Relaxed structures: ZrNb3C4

Films of ZrNb3C4 with (11-20) faces were cut to different thicknesses. Each has the bulk's composition, and bare surfaces. Indices refer to the conventional cell of the ordered crystal (R-3m). On the cubic axes of the simpler crystal in which Zr and Nb aren't told apart, (11-20) is of the type {110}. The in-plane lattice was held at the bulk's, and all atoms relaxed.

The (11-20) surface of ZrNb3C4 (R-3m), 4.8 Å film, relaxed in PBE (Quantum ESPRESSO):
24
Lattice="10.6457 0.0003 0 -0.9648 5.466 0 0 0 16.2047" pbc="T T F"
C 9.08 0.573 6.507
C 6.275 2.029 6.516
Zr -0.482 2.733 6.55
C 3.406 3.437 6.516
C 0.601 4.893 6.507
Nb 5.323 0 6.705
Nb 2.472 1.397 6.696
Nb 7.209 4.069 6.696
Zr 0 0 8.102
C 3.899 0.706 8.102
Nb 7.741 1.316 8.102
C 0.998 2.108 8.102
Nb 4.84 2.733 8.102
C 8.683 3.358 8.102
Nb 1.94 4.15 8.102
C 5.782 4.761 8.102
Nb 5.323 0 9.5
Nb 2.472 1.397 9.508
Nb 7.209 4.069 9.508
C 9.08 0.573 9.698
C 6.275 2.029 9.689
Zr -0.482 2.733 9.655
C 3.406 3.437 9.689
C 0.601 4.893 9.698

The (11-20) surface of ZrNb3C4 (R-3m), 6.4 Å film, relaxed in PBE (Quantum ESPRESSO):
32
Lattice="10.6457 0.0003 0 -0.9648 5.466 0 0 0 17.807" pbc="T T F"
C 9.07 0.577 6.507
Zr -0.482 2.733 6.505
C 0.611 4.89 6.507
C 6.261 2.025 6.559
C 3.42 3.441 6.559
Nb 5.323 0 6.741
Nb 2.458 1.362 6.723
Nb 7.223 4.104 6.723
Nb 7.731 1.348 7.989
C 1.005 2.079 8.008
Nb 4.84 2.733 8.022
C 8.676 3.387 8.008
Nb 1.95 4.118 7.989
Zr 0 0 8.061
C 3.88 0.689 8.088
C 5.801 4.777 8.088
C 6.283 2.044 9.719
Zr -0.482 2.733 9.747
C 3.397 3.422 9.719
Nb 5.323 0 9.785
C 9.158 0.654 9.799
Nb 2.432 1.385 9.818
Nb 7.249 4.081 9.818
C 0.523 4.812 9.799
Nb 7.705 1.371 11.084
Nb 4.84 2.733 11.066
Nb 1.976 4.095 11.084
C 3.902 0.708 11.248
C 5.779 4.758 11.248
Zr 0 0 11.302
C 1.093 2.157 11.3
C 8.588 3.31 11.3

The (11-20) surface of ZrNb3C4 (R-3m), 8.0 Å film, relaxed in PBE (Quantum ESPRESSO):
40
Lattice="10.6457 0.0003 0 -0.9648 5.466 0 0 0 19.4093" pbc="T T F"
C 9.066 0.587 6.518
C 6.262 2.038 6.547
Zr -0.482 2.733 6.526
C 3.419 3.428 6.547
C 0.615 4.879 6.518
Nb 2.485 1.393 6.726
Nb 7.196 4.073 6.726
Nb 5.323 0 6.756
Zr 0 0 8.045
Nb 7.747 1.329 8.022
C 1.017 2.087 8.028
C 8.664 3.379 8.028
Nb 1.934 4.137 8.022
C 3.89 0.697 8.103
Nb 4.84 2.733 8.052
C 5.791 4.769 8.103
Nb 5.323 0 9.705
C 9.138 0.664 9.705
Nb 2.479 1.397 9.705
C 6.289 2.035 9.705
Zr -0.482 2.733 9.705
C 3.392 3.431 9.705
Nb 7.202 4.07 9.705
C 0.543 4.803 9.705
C 3.89 0.697 11.306
C 5.791 4.769 11.306
Zr 0 0 11.365
Nb 7.747 1.329 11.387
C 1.017 2.087 11.382
Nb 4.84 2.733 11.357
C 8.664 3.379 11.382
Nb 1.934 4.137 11.387
Nb 5.323 0 12.654
Nb 2.485 1.393 12.683
Nb 7.196 4.073 12.683
C 9.066 0.587 12.892
C 6.262 2.038 12.862
Zr -0.482 2.733 12.884
C 3.419 3.428 12.862
C 0.615 4.879 12.892
